Relaxed structures from a DFT study of Al on C's site in SiC (F-43m)

They can include metastable forms and reference structures, such as a clean host or a free molecule. Learned potentials proposed many of the starting structures, and made any amorphous part.

A periodic cell (72 C and 72 Si atoms), relaxed in r2SCAN:
144
Lattice="-8.7134 -6.535 6.535 -8.7134 -6.535 -6.535 8.7134 -6.535 6.535" pbc="T T T"
Si -6.535 -6.535 -4.357
C -7.624 -7.624 -3.268
C -5.446 -5.446 -3.268
Si -10.892 -8.713 -2.178
Si -6.535 -8.713 -2.178
Si -8.713 -6.535 -2.178
Si -4.357 -6.535 -2.178
C -11.981 -9.803 -1.089
C -7.624 -9.803 -1.089
C -3.268 -9.803 -1.089
C -9.803 -7.624 -1.089
C -5.446 -7.624 -1.089
C -3.267 -5.446 -1.089
Si -10.892 -10.892 0
Si -6.535 -10.892 0
Si -2.178 -10.892 0
Si -8.713 -8.713 0
Si -4.357 -8.713 0
Si 0 -8.713 0
Si -6.535 -6.535 0
Si -2.178 -6.535 0
Si -4.357 -4.357 0
Si 0 -4.357 0
Si -2.178 -2.178 0
Si 0 0 0
C -11.981 -11.981 1.089
C -7.624 -11.981 1.089
C -3.268 -11.981 1.089
C 1.089 -11.981 1.089
C -9.802 -9.803 1.089
C -5.446 -9.802 1.089
C -1.089 -9.802 1.089
C -7.624 -7.624 1.089
C -3.268 -7.624 1.089
C 1.089 -7.624 1.089
C -5.446 -5.446 1.089
C -1.089 -5.446 1.089
C -3.268 -3.268 1.089
C 1.089 -3.268 1.089
C -1.089 -1.089 1.089
Si -10.892 -13.07 2.178
Si -6.535 -13.07 2.178
Si -2.178 -13.07 2.178
Si -13.07 -10.892 2.178
Si -8.713 -10.892 2.178
Si -4.357 -10.892 2.178
Si 0 -10.892 2.178
Si -10.892 -8.713 2.178
Si -6.535 -8.713 2.178
Si -2.178 -8.713 2.178
Si 2.178 -8.713 2.178
Si -8.713 -6.535 2.178
Si -4.357 -6.535 2.178
Si 0 -6.535 2.178
Si -2.178 -4.357 2.178
Si 2.178 -4.357 2.178
Si 0 -2.178 2.178
C -11.981 -14.159 3.267
C -7.624 -14.159 3.267
C -3.268 -14.159 3.267
C -9.803 -11.981 3.267
C -5.446 -11.981 3.267
C -1.089 -11.981 3.267
C -11.981 -9.803 3.268
C -7.624 -9.803 3.268
C -3.268 -9.803 3.267
C 1.089 -9.803 3.267
C -9.803 -7.624 3.267
C -5.446 -7.624 3.267
C -1.089 -7.624 3.267
C 3.267 -7.624 3.267
C -3.267 -5.446 3.268
C 1.089 -5.446 3.267
C -1.089 -3.268 3.268
C 3.268 -3.267 3.267
Si -10.892 -15.248 4.357
Si -6.535 -15.248 4.357
Si -8.713 -13.07 4.357
Si -4.357 -13.07 4.357
Si -10.892 -10.892 4.357
Si -6.535 -10.892 4.357
Si -2.178 -10.892 4.357
Si 2.178 -10.892 4.357
Si -8.713 -8.713 4.357
Si -4.357 -8.713 4.357
Si 0 -8.713 4.357
Si 4.357 -8.713 4.357
Si -6.535 -6.535 4.357
Si -2.178 -6.535 4.357
Si 2.178 -6.535 4.357
Si -4.357 -4.357 4.357
Si 0 -4.357 4.357
Si 4.357 -4.357 4.357
C -7.624 -16.338 5.446
C -9.803 -14.159 5.446
C -5.446 -14.159 5.446
C -7.624 -11.981 5.446
C -3.268 -11.981 5.446
C 1.089 -11.981 5.446
C -9.802 -9.803 5.446
C -5.446 -9.803 5.446
C -1.089 -9.802 5.446
C 3.267 -9.802 5.446
C -7.624 -7.624 5.446
C -3.268 -7.624 5.446
C 1.089 -7.624 5.446
C 5.446 -7.624 5.446
C -5.446 -5.446 5.446
C -1.089 -5.446 5.446
C 3.267 -5.446 5.446
Si -6.535 -17.427 6.535
Si -4.357 -15.248 6.535
Si -6.535 -13.07 6.535
Si -2.178 -13.07 6.535
Si -4.357 -10.892 6.535
Si 0 -10.892 6.535
Si -6.535 -8.713 6.535
Si -2.178 -8.713 6.535
Si 2.178 -8.713 6.535
Si -4.357 -6.535 6.535
Si 0 -6.535 6.535
Si 4.357 -6.535 6.535
C -5.446 -16.337 7.624
C -3.268 -14.159 7.624
C -5.446 -11.981 7.624
C -1.089 -11.981 7.624
C -3.267 -9.803 7.624
C 1.089 -9.803 7.624
C -5.446 -7.624 7.624
C -1.089 -7.624 7.624
C 3.268 -7.624 7.624
Si -4.357 -13.07 8.713
Si -2.178 -10.892 8.713
Si 2.178 -10.892 8.713
Si -4.357 -8.713 8.713
Si 0 -8.713 8.713
Si 4.357 -8.713 8.713
C -3.268 -11.981 9.803
C 1.089 -11.981 9.803
C -1.089 -9.802 9.802
C 3.268 -9.802 9.802
Si -2.178 -13.07 10.892
Si 0 -10.892 10.892
C -1.089 -11.981 11.981

A periodic cell (1 Al, 71 C and 72 Si atoms, charge +1, atomic moments summing to 1 μB), relaxed in r2SCAN:
144
Lattice="-8.7134 -6.535 6.535 -8.7134 -6.535 -6.535 8.7134 -6.535 6.535" pbc="T T T"
Si -6.334 -6.748 -4.136
C -7.637 -7.677 -3.209
C -5.402 -5.436 -3.217
Si -10.885 -8.712 -2.178
Si -6.531 -8.757 -2.13
Si -4.319 -6.546 -2.135
C -9.809 -11.981 -1.086
C -11.973 -9.799 -1.098
C -7.628 -9.825 -1.066
C -3.265 -9.805 -1.089
C -9.804 -7.631 -1.076
C -5.443 -7.631 -1.079
C -3.251 -5.445 -1.07
Si -8.717 -13.059 0.012
Si -10.893 -10.89 -0.002
Si -6.53 -10.904 0.011
Si -2.19 -10.889 0.008
Si -8.717 -8.723 0.01
Si -4.352 -8.718 0.007
Si -6.538 -6.539 0.006
Si -2.165 -6.537 0.007
Si -4.362 -4.363 0.004
Si -2.21 -2.216 -0.011
C -9.809 -14.156 1.091
C -5.438 -14.156 1.09
C -11.982 -11.983 1.088
C -7.623 -11.98 1.09
C -3.264 -11.983 1.093
Al 1.087 -11.949 1.095
C -9.808 -9.809 1.093
C -5.438 -9.809 1.088
C -1.138 -9.757 1.093
C -7.623 -7.633 1.09
C -3.279 -7.61 1.088
C 1.09 -7.63 1.09
C -5.454 -5.446 1.089
C -1.071 -5.449 1.084
C -3.274 -3.283 1.09
C 1.089 -3.271 1.09
C -1.127 -1.129 1.097
Si -8.715 -15.241 2.173
Si -10.892 -13.072 2.181
Si -6.531 -13.06 2.169
Si -2.194 -13.067 2.192
Si -13.056 -10.89 2.173
Si -8.716 -10.904 2.17
Si -4.354 -10.891 2.184
Si -10.895 -8.719 2.174
Si -6.529 -8.723 2.171
Si -2.21 -8.681 2.19
Si 2.175 -8.709 2.18
Si -8.709 -6.542 2.175
Si -4.359 -6.529 2.171
Si 0.005 -6.538 2.183
Si -2.159 -4.363 2.164
Si 2.172 -4.364 2.187
Si 0.001 -2.199 2.181
Si -0.204 -10.731 2.411
C -7.624 -14.138 3.243
C -7.618 -9.826 3.246
C -3.237 -5.449 3.235
C -11.976 -14.165 3.276
C -3.268 -14.163 3.271
C -9.807 -11.983 3.267
C -5.439 -11.983 3.266
C -11.982 -9.805 3.27
C -3.274 -9.799 3.279
C 1.093 -9.744 3.339
C -9.803 -7.632 3.261
C -5.442 -7.631 3.257
C -1.09 -7.62 3.276
C 3.264 -7.627 3.27
C 1.087 -5.449 3.277
C -1.086 -3.271 3.269
C 3.267 -3.275 3.276
C -1.177 -11.992 3.364
Si -6.529 -15.21 4.314
Si -8.715 -8.759 4.311
Si -6.522 -6.537 4.328
Si -4.304 -4.352 4.302
Si -10.882 -15.254 4.361
Si -8.713 -13.069 4.35
Si -4.356 -13.068 4.36
Si -0.013 -13.069 4.387
Si -10.892 -10.897 4.355
Si -6.53 -10.9 4.351
Si -2.229 -10.887 4.415
Si 2.172 -10.886 4.381
Si -4.363 -8.713 4.36
Si -0.004 -8.675 4.403
Si 4.349 -8.719 4.355
Si -2.177 -6.533 4.356
Si 2.179 -6.534 4.366
Si -0.004 -4.364 4.364
Si 4.359 -4.363 4.361
C -7.627 -16.285 5.38
C -9.798 -14.162 5.445
C -5.444 -14.156 5.441
C -7.621 -11.984 5.439
C -9.801 -9.81 5.44
C -5.447 -9.807 5.447
C -7.61 -7.68 5.387
C -3.265 -7.629 5.444
C 5.444 -7.63 5.44
C -5.358 -5.459 5.353
C 3.274 -5.448 5.449
C -3.296 -11.985 5.481
C 1.088 -11.982 5.452
C -1.095 -9.797 5.461
C 3.269 -9.801 5.454
C 1.09 -7.601 5.474
Si -6.328 -17.27 6.305
Si -8.906 -6.746 6.315
Si -8.709 -15.244 6.537
Si -4.325 -15.218 6.525
Si -6.538 -13.073 6.532
Si -2.175 -13.065 6.544
Si -8.706 -10.899 6.528
Si 0 -10.886 6.542
Si -6.536 -8.736 6.533
Si -2.18 -8.712 6.542
Si 2.18 -8.706 6.542
Si -4.337 -6.533 6.524
Si 4.36 -6.537 6.536
Si -4.374 -10.898 6.551
C -5.398 -16.296 7.624
C -3.256 -14.146 7.629
C -5.464 -11.984 7.631
C -1.08 -11.983 7.627
C -3.258 -9.819 7.625
C 1.089 -9.796 7.625
C -5.404 -7.668 7.618
Si -4.369 -13.072 8.708
Si -2.171 -10.9 8.71
Si 2.178 -10.886 8.709
Si -4.321 -8.752 8.726
Si 4.361 -8.711 8.709
C -3.283 -11.98 9.786
C 1.092 -11.983 9.798
C -1.089 -9.802 9.796
C 3.275 -9.797 9.791
Si -2.215 -13.081 10.85
Si 0.006 -10.888 10.869
C -1.132 -11.972 11.933

A periodic cell (1 Al, 71 C and 72 Si atoms, charge +3, atomic moments summing to 0.9 μB), relaxed in r2SCAN:
144
Lattice="-8.7134 -6.535 6.535 -8.7134 -6.535 -6.535 8.7134 -6.535 6.535" pbc="T T T"
C -9.784 -7.606 -5.417
Si -6.435 -6.836 -4.253
C -5.454 -5.434 -3.273
C -7.65 -7.697 -3.211
Si -10.891 -8.713 -2.179
Si -4.335 -6.56 -2.154
Si -8.724 -6.546 -2.159
Si -6.53 -8.764 -2.134
C -5.447 -11.984 -1.084
C -11.982 -9.808 -1.088
C -7.63 -9.824 -1.069
C -3.277 -9.801 -1.096
C -9.807 -7.63 -1.083
C -5.452 -7.626 -1.089
C -3.27 -5.439 -1.091
Si -8.718 -13.066 0.006
Si -4.364 -13.07 0.002
Si -10.878 -10.89 -0.006
Si -6.537 -10.902 0.012
Si -2.216 -10.884 -0.004
Si -8.713 -8.72 0.006
Si -4.362 -8.716 0.005
Si -0.011 -8.696 -0.009
Si -6.534 -6.545 0.016
Si -2.181 -6.534 0
Si -4.348 -4.356 0.012
Si -2.18 -2.185 -0.008
C -5.447 -14.156 1.088
C -11.969 -11.991 1.081
C -7.628 -11.981 1.092
C -3.272 -11.982 1.091
C -9.804 -9.803 1.094
C -5.447 -9.807 1.089
C -1.163 -9.749 1.066
C -7.624 -7.631 1.092
C -3.288 -7.607 1.083
C 1.078 -7.612 1.081
C -5.449 -5.438 1.088
C -1.089 -5.445 1.08
C -3.257 -3.26 1.092
C 1.089 -3.275 1.093
Al 1.92 -11.149 1.925
Si -10.878 -13.079 2.182
Si -6.537 -13.061 2.171
Si -2.215 -13.076 2.188
Si -12.959 -10.892 2.181
Si -8.713 -10.892 2.18
Si -4.366 -10.891 2.182
Si -10.877 -8.707 2.177
Si -6.533 -8.72 2.174
Si -2.229 -8.673 2.188
Si 2.177 -8.602 2.181
Si -8.708 -6.539 2.173
Si -4.365 -6.528 2.174
Si -0.011 -6.521 2.181
Si -2.17 -4.361 2.17
Si 2.176 -4.366 2.186
Si -0.005 -2.216 2.189
Si -0.302 -10.79 2.281
C -7.631 -14.142 3.247
C -3.251 -5.452 3.247
C -11.983 -14.16 3.265
C -3.277 -14.168 3.271
C -9.804 -11.979 3.269
C -5.447 -11.985 3.266
C -1.163 -12.006 3.323
C -11.968 -9.792 3.281
C -7.619 -9.801 3.272
C -3.277 -9.8 3.273
C 1.1 -9.81 3.262
C -9.794 -7.621 3.275
C -5.446 -7.631 3.26
C -1.091 -7.626 3.264
C 3.277 -7.612 3.282
C 1.084 -5.448 3.272
C -1.098 -3.277 3.272
C 3.269 -3.279 3.273
Si -6.53 -15.208 4.307
Si -8.715 -8.724 4.348
Si -6.528 -6.541 4.32
Si -4.316 -4.348 4.309
Si -10.892 -15.251 4.359
Si -8.713 -13.067 4.353
Si -4.362 -13.068 4.356
Si -10.877 -10.895 4.365
Si -6.533 -10.898 4.353
Si -2.229 -10.884 4.4
Si -4.365 -8.714 4.359
Si -0.026 -8.691 4.382
Si 4.363 -8.707 4.365
Si -2.178 -6.533 4.358
Si 2.171 -6.522 4.369
Si -0.003 -4.362 4.363
Si 4.353 -4.366 4.362
Si 2.178 -10.891 4.471
C -7.651 -16.285 5.373
C -9.807 -14.156 5.442
C -5.453 -14.163 5.446
C -7.624 -11.982 5.441
C -5.447 -9.812 5.442
C -1.091 -9.808 5.446
C -3.265 -7.629 5.443
C 1.087 -7.625 5.447
C -5.392 -5.471 5.373
C -1.092 -5.449 5.446
C -9.785 -18.489 5.465
C -3.288 -11.99 5.466
C 1.079 -11.992 5.461
C -9.793 -9.798 5.452
C 3.277 -9.79 5.461
C -7.597 -7.608 5.463
C 5.453 -7.62 5.452
Si -6.438 -17.329 6.233
Si -4.336 -15.228 6.511
Si -6.534 -13.057 6.527
Si -2.181 -13.073 6.538
Si -8.707 -10.9 6.533
Si -4.366 -10.898 6.544
Si -6.528 -8.751 6.532
Si -2.178 -8.714 6.54
Si -8.795 -6.619 6.451
Si -4.34 -6.546 6.527
Si -0.012 -10.892 6.55
Si 2.171 -8.703 6.55
C -5.458 -16.349 7.638
C -3.271 -14.165 7.632
C -5.45 -11.985 7.633
C -1.089 -11.992 7.627
C -3.252 -9.825 7.62
C 1.083 -9.801 7.623
C -5.392 -7.698 7.602
C -1.092 -7.625 7.622
Si -4.348 -13.06 8.716
Si -2.171 -10.902 8.71
Si 2.176 -10.886 8.706
Si -4.317 -8.764 8.724
Si -0.004 -8.709 8.709
Si 4.354 -8.71 8.707
C -3.259 -11.981 9.811
C 1.088 -11.98 9.797
C -1.099 -9.8 9.794
C 3.27 -9.8 9.793
Si -2.181 -13.079 10.886
Si -0.007 -10.883 10.855

A periodic cell (1 Al, 71 C and 72 Si atoms, atomic moments summing to 0.5 μB), relaxed in r2SCAN:
144
Lattice="-8.7134 -6.535 6.535 -8.7134 -6.535 -6.535 8.7134 -6.535 6.535" pbc="T T T"
Si -8.701 -8.722 -4.346
Si -6.342 -6.726 -4.166
C -7.624 -7.7 -3.187
C -5.367 -5.447 -3.186
Si -8.714 -10.897 -2.168
Si -10.883 -8.713 -2.178
Si -8.715 -6.542 -2.163
Si -6.531 -8.757 -2.132
Si -4.313 -6.543 -2.132
C -9.809 -11.982 -1.086
C -11.973 -9.8 -1.097
C -7.622 -9.834 -1.058
C -3.271 -9.802 -1.092
C -9.802 -7.632 -1.079
C -5.439 -7.633 -1.075
C -3.239 -5.446 -1.059
Si -8.717 -13.062 0.01
Si -10.896 -10.893 0
Si -6.53 -10.907 0.013
Si -2.194 -10.882 0.002
Si -8.714 -8.726 0.007
Si -4.353 -8.715 0.007
Si -0.003 -8.709 -0.002
Si -6.535 -6.541 0.002
Si -2.163 -6.534 0.013
Si -4.36 -4.364 0.003
Si -2.202 -2.209 -0.006
C -9.809 -14.156 1.088
C -5.439 -14.157 1.089
C -11.984 -11.985 1.089
C -7.624 -11.983 1.092
C -3.264 -11.982 1.091
Al 1.117 -11.97 1.128
C -9.808 -9.81 1.092
C -5.437 -9.811 1.091
C -1.167 -9.731 1.086
C -7.621 -7.634 1.09
C -3.287 -7.6 1.091
C 1.089 -7.632 1.089
C -5.457 -5.442 1.089
C -1.066 -5.448 1.089
C -3.273 -3.282 1.09
C 1.092 -3.268 1.092
C -1.124 -1.124 1.097
Si -10.895 -13.074 2.182
Si -6.531 -13.061 2.168
Si -2.189 -13.067 2.191
Si -13.064 -10.901 2.183
Si -8.716 -10.902 2.172
Si -4.352 -10.892 2.185
Si -10.895 -8.72 2.176
Si -6.528 -8.723 2.172
Si -2.219 -8.674 2.186
Si 2.172 -8.718 2.177
Si -8.707 -6.544 2.176
Si -4.364 -6.524 2.173
Si 0.006 -6.539 2.185
Si -2.158 -4.361 2.167
Si 2.175 -4.361 2.188
Si -0.219 -10.735 2.356
C -7.625 -14.135 3.24
C -7.619 -9.823 3.25
C -3.239 -5.447 3.237
C -11.969 -14.169 3.278
C -3.269 -14.165 3.271
C -9.807 -11.982 3.266
C -5.438 -11.984 3.266
C -11.98 -9.804 3.271
C -3.275 -9.798 3.279
C 1.088 -9.758 3.323
C -9.803 -7.632 3.262
C -5.444 -7.63 3.259
C -1.09 -7.62 3.275
C 3.262 -7.63 3.268
C 1.089 -5.45 3.278
C -1.084 -3.271 3.269
C 3.272 -3.281 3.278
C -1.173 -11.991 3.355
Si -6.534 -15.21 4.313
Si -8.715 -13.068 4.349
Si -8.711 -8.749 4.323
Si -6.524 -6.536 4.337
Si -4.309 -4.355 4.309
Si -10.883 -15.254 4.36
Si -4.355 -13.069 4.361
Si -10.891 -10.897 4.359
Si -6.529 -10.899 4.353
Si -2.223 -10.89 4.408
Si 2.181 -10.898 4.366
Si -4.363 -8.713 4.361
Si -0.002 -8.687 4.392
Si 4.349 -8.721 4.354
Si -2.177 -6.534 4.356
Si 2.18 -6.537 4.365
Si 4.358 -4.364 4.358
C -7.631 -16.272 5.368
C -9.799 -14.158 5.444
C -5.445 -14.157 5.44
C -7.622 -11.984 5.439
C 1.09 -11.985 5.447
C -9.799 -9.808 5.443
C -5.448 -9.808 5.447
C -7.613 -7.667 5.4
C -3.263 -7.63 5.442
C 5.443 -7.631 5.44
C -5.363 -5.46 5.358
C -3.294 -11.986 5.479
C -1.093 -9.8 5.458
C 3.267 -9.802 5.452
C 1.088 -7.606 5.469
C 3.275 -5.452 5.45
Si -6.361 -17.276 6.307
Si -8.905 -6.693 6.329
Si -4.33 -15.226 6.528
Si -6.54 -13.075 6.531
Si -2.173 -13.069 6.542
Si -8.703 -10.895 6.532
Si 0.003 -10.891 6.536
Si -6.525 -8.724 6.544
Si -2.18 -8.717 6.541
Si 2.18 -8.709 6.54
Si -4.345 -6.545 6.533
Si 4.362 -6.539 6.535
Si -4.37 -10.898 6.551
C -5.403 -16.302 7.623
C -3.257 -14.149 7.627
C -5.465 -11.985 7.628
C -1.074 -11.989 7.625
C -3.245 -9.833 7.626
C 1.088 -9.797 7.624
C -5.366 -7.705 7.624
Si -4.372 -13.074 8.704
Si -2.167 -10.907 8.707
Si 2.176 -10.886 8.709
Si -4.314 -8.759 8.722
Si -0.004 -8.706 8.706
Si 4.361 -8.713 8.709
C -3.288 -11.985 9.779
C 1.091 -11.982 9.8
C -1.09 -9.803 9.793
C 3.274 -9.798 9.791
Si -2.218 -13.078 10.848
Si 0 -10.885 10.87
C -1.154 -11.967 11.914

A periodic cell (1 Al, 71 C and 72 Si atoms, charge +2, atomic moments summing to 1.5 μB), relaxed in r2SCAN:
144
Lattice="-8.7134 -6.535 6.535 -8.7134 -6.535 -6.535 8.7134 -6.535 6.535" pbc="T T T"
Si -6.311 -6.76 -4.131
C -7.634 -7.673 -3.218
C -5.397 -5.437 -3.217
Si -10.883 -8.71 -2.181
Si -8.713 -6.536 -2.15
Si -6.526 -8.759 -2.132
Si -4.313 -6.55 -2.133
C -9.806 -11.981 -1.086
C -5.442 -11.982 -1.085
C -11.974 -9.797 -1.095
C -7.628 -9.822 -1.069
C -3.268 -9.801 -1.09
C -9.801 -7.626 -1.084
C -5.443 -7.63 -1.081
C -3.252 -5.443 -1.071
Si -8.716 -13.06 0.01
Si -10.888 -10.89 -0.002
Si -6.532 -10.901 0.01
Si -2.202 -10.892 0
Si -8.714 -8.72 0.007
Si -4.356 -8.718 0.007
Si 0.001 -8.687 -0.001
Si -6.537 -6.541 0.007
Si -2.168 -6.532 0.008
Si -4.366 -4.365 0.004
Si -2.22 -2.224 -0.013
C -9.806 -14.157 1.089
C -5.442 -14.156 1.09
C -11.979 -11.982 1.089
C -7.623 -11.981 1.089
C -3.268 -11.981 1.09
Al 1.091 -11.982 1.091
C -9.806 -9.806 1.089
C -5.441 -9.806 1.09
C -1.136 -9.754 1.08
C -7.624 -7.631 1.09
C -3.281 -7.607 1.086
C 1.09 -7.621 1.09
C -5.456 -5.446 1.09
C -1.079 -5.446 1.089
C -3.282 -3.285 1.093
C 1.089 -3.272 1.09
C -1.137 -1.139 1.1
Si -10.887 -13.073 2.181
Si -6.532 -13.061 2.169
Si -2.202 -13.071 2.18
Si -13.045 -10.892 2.179
Si -8.715 -10.902 2.169
Si -4.359 -10.89 2.182
Si -10.891 -8.718 2.173
Si -6.533 -8.72 2.172
Si -2.221 -8.669 2.193
Si 2.179 -8.687 2.18
Si -8.711 -6.541 2.173
Si -4.366 -6.528 2.175
Si 0.003 -6.529 2.184
Si -2.169 -4.361 2.171
Si 2.176 -4.364 2.184
Si 0 -2.206 2.18
Si -0.222 -10.669 2.402
C -7.628 -14.14 3.248
C -7.619 -9.823 3.248
C -11.974 -14.166 3.274
C -3.268 -14.161 3.27
C -9.806 -11.982 3.265
C -5.441 -11.982 3.265
C -1.136 -11.991 3.318
C -11.979 -9.802 3.27
C -3.273 -9.797 3.274
C 1.1 -9.754 3.316
C -9.804 -7.631 3.261
C -5.446 -7.627 3.263
C -1.09 -7.617 3.273
C 3.267 -7.62 3.27
C -3.253 -5.45 3.25
C 1.089 -5.446 3.274
C -1.089 -3.272 3.27
C 3.27 -3.275 3.274
Si -6.527 -15.203 4.311
Si -8.721 -8.76 4.312
Si -6.535 -6.537 4.33
Si -4.314 -4.343 4.312
Si -10.883 -15.253 4.361
Si -8.715 -13.065 4.351
Si -4.356 -13.065 4.354
Si -10.891 -10.898 4.353
Si -6.533 -10.899 4.351
Si -2.22 -10.878 4.403
Si 2.179 -10.891 4.384
Si -4.365 -8.71 4.361
Si -0.007 -8.668 4.403
Si 4.349 -8.718 4.353
Si -2.178 -6.529 4.361
Si 2.18 -6.529 4.363
Si -0.002 -4.363 4.363
Si 4.358 -4.363 4.361
C -7.634 -16.29 5.397
C -9.801 -14.156 5.444
C -5.443 -14.153 5.441
C -7.624 -11.982 5.44
C -9.804 -9.81 5.441
C -5.446 -9.808 5.445
C -7.614 -7.673 5.398
C -3.266 -7.626 5.444
C 5.44 -7.631 5.441
C -5.398 -5.457 5.397
C -3.281 -11.985 5.464
C 1.09 -11.981 5.451
C -1.09 -9.797 5.454
C 3.267 -9.801 5.451
C 1.094 -7.605 5.466
Si -6.312 -17.204 6.312
Si -8.936 -6.759 6.312
Si -4.313 -15.204 6.521
Si -6.537 -13.065 6.53
Si -2.169 -13.063 6.54
Si -8.71 -10.899 6.53
Si -4.365 -10.896 6.543
Si 0.002 -10.887 6.542
Si -6.535 -8.741 6.535
Si -2.179 -8.71 6.541
Si 2.18 -8.707 6.542
Si -4.332 -6.536 6.535
Si 4.354 -6.538 6.534
C -5.397 -16.289 7.634
C -3.253 -14.142 7.629
C -5.456 -11.982 7.624
C -1.078 -11.982 7.625
C -3.253 -9.821 7.621
C 1.089 -9.797 7.625
C -5.397 -7.675 7.615
Si -4.366 -13.067 8.706
Si -2.169 -10.9 8.71
Si 2.176 -10.887 8.707
Si -4.313 -8.759 8.728
Si -0.002 -8.707 8.708
Si 4.358 -8.71 8.708
C -3.282 -11.978 9.786
C 1.089 -11.982 9.799
C -1.088 -9.802 9.798
C 3.269 -9.797 9.795
Si -2.22 -13.084 10.847
Si 0 -10.892 10.865
C -1.137 -11.972 11.932

A periodic cell (1 Al, 71 C and 72 Si atoms, charge +5), relaxed in r2SCAN:
144
Lattice="-8.7134 -6.535 6.535 -8.7134 -6.535 -6.535 8.7134 -6.535 6.535" pbc="T T T"
Si -6.37 -6.697 -4.035
C -7.653 -7.654 -3.231
C -5.412 -5.414 -3.231
Si -10.883 -8.706 -2.185
Si -6.519 -8.761 -2.128
Si -4.309 -6.554 -2.129
C -14.17 -11.989 -1.077
C -11.975 -9.802 -1.088
C -7.63 -9.814 -1.079
C -3.27 -9.799 -1.092
C -9.805 -7.625 -1.086
C -5.442 -7.627 -1.086
C -3.254 -5.438 -1.079
Si -8.707 -13.068 0
Si -10.861 -10.88 -0.006
Si -6.534 -10.901 0.005
Si -2.218 -10.884 0.003
Si -8.712 -8.714 0.002
Si -4.357 -8.721 0.006
Si -0.008 -8.673 0.001
Si -6.534 -6.538 0.006
Si -2.171 -6.535 0.004
Si -4.362 -4.359 -0.001
Si -0.01 -4.383 -0.004
Si -2.228 -2.224 -0.02
Al -15.406 -12.909 0.16
C -14.17 -14.145 1.081
C -11.951 -11.969 1.1
C -7.623 -11.981 1.088
C -3.272 -11.981 1.087
C -9.795 -9.8 1.09
C -5.445 -9.807 1.086
C -1.08 -9.81 1.067
C -7.624 -7.624 1.086
C -3.261 -7.628 1.081
C 1.091 -7.62 1.087
C -5.444 -5.449 1.086
C -1.092 -5.449 1.094
C -3.278 -3.278 1.096
C 1.078 -3.293 1.101
C -1.127 -1.119 1.119
Si -10.86 -13.075 2.189
Si -6.535 -13.064 2.167
Si -2.219 -13.066 2.185
Si -13.032 -10.885 2.183
Si -8.711 -10.898 2.171
Si -4.366 -10.893 2.177
Si -10.887 -8.719 2.17
Si -6.538 -8.725 2.155
Si -2.196 -8.692 2.193
Si 2.177 -8.673 2.186
Si -4.346 -6.532 2.158
Si 0.004 -6.528 2.18
Si -2.176 -4.357 2.175
Si 2.183 -4.384 2.19
Si -0.006 -2.212 2.185
Si -0.152 -10.739 2.332
C -5.431 -7.637 3.248
C -11.976 -14.156 3.266
C -3.271 -14.16 3.27
C -7.63 -14.148 3.254
C -9.795 -11.979 3.27
C -5.446 -11.982 3.262
C -1.082 -12.002 3.259
C -11.974 -9.8 3.268
C -7.615 -9.799 3.269
C -3.266 -9.804 3.264
C 1.112 -9.81 3.258
C -9.8 -7.619 3.265
C -1.082 -7.626 3.263
C 3.269 -7.62 3.27
C -3.269 -5.455 3.27
C 1.09 -5.45 3.271
C -1.09 -3.272 3.268
C 3.264 -3.269 3.266
Si -6.535 -6.534 4.198
Si -6.519 -15.197 4.308
Si -4.358 -13.063 4.348
Si -10.887 -10.899 4.35
Si -6.538 -10.913 4.343
Si -8.753 -8.759 4.309
Si -4.351 -8.719 4.349
Si -2.156 -6.528 4.349
Si -4.31 -4.311 4.309
Si -10.883 -15.254 4.362
Si -8.71 -13.068 4.354
Si -0.007 -13.067 4.396
Si -2.197 -10.876 4.377
Si 2.176 -10.883 4.395
Si -0.009 -8.689 4.38
Si 4.349 -8.717 4.352
Si 2.18 -6.532 4.36
Si 0.004 -4.363 4.357
Si 4.356 -4.365 4.365
C -7.653 -16.3 5.415
C -9.805 -14.155 5.442
C -5.443 -14.155 5.442
C -7.623 -11.982 5.445
C -3.263 -11.987 5.441
C 1.091 -11.982 5.45
C -9.799 -9.803 5.449
C -5.432 -9.82 5.432
C -1.083 -9.806 5.442
C 3.269 -9.799 5.448
C -3.248 -7.637 5.431
C 1.096 -7.623 5.445
C 5.441 -7.627 5.442
C -1.085 -5.447 5.444
C 3.266 -5.446 5.445
C -7.615 -7.609 5.459
Si -6.367 -17.104 6.368
Si 8.393 -6.697 6.371
Si -4.309 -15.198 6.514
Si -6.534 -13.064 6.531
Si -2.171 -13.064 6.534
Si -4.347 -10.91 6.536
Si 0.004 -10.889 6.54
Si -6.535 -8.87 6.535
Si -2.156 -8.72 6.54
Si 2.18 -8.708 6.536
Si -4.197 -6.534 6.535
Si 4.345 -6.536 6.532
C -3.254 -14.148 7.631
C -5.444 -11.983 7.62
C -1.092 -11.974 7.618
C -3.27 -9.798 7.612
C 1.09 -9.797 7.618
C -1.084 -7.625 7.621
C 3.266 -7.623 7.622
C -5.413 -16.3 7.653
Si -4.362 -13.07 8.709
Si -0.011 -13.072 8.685
Si -2.176 -10.893 8.71
Si 2.183 -10.878 8.684
Si 0.004 -8.711 8.706
Si 4.356 -8.704 8.703
Si -4.31 -8.759 8.757
C -3.278 -11.972 9.789
C 1.078 -11.968 9.775
C -1.09 -9.801 9.797
C 3.264 -9.802 9.799
Si -2.229 -13.088 10.844
Si -0.006 -10.884 10.856
C -1.127 -11.95 11.948
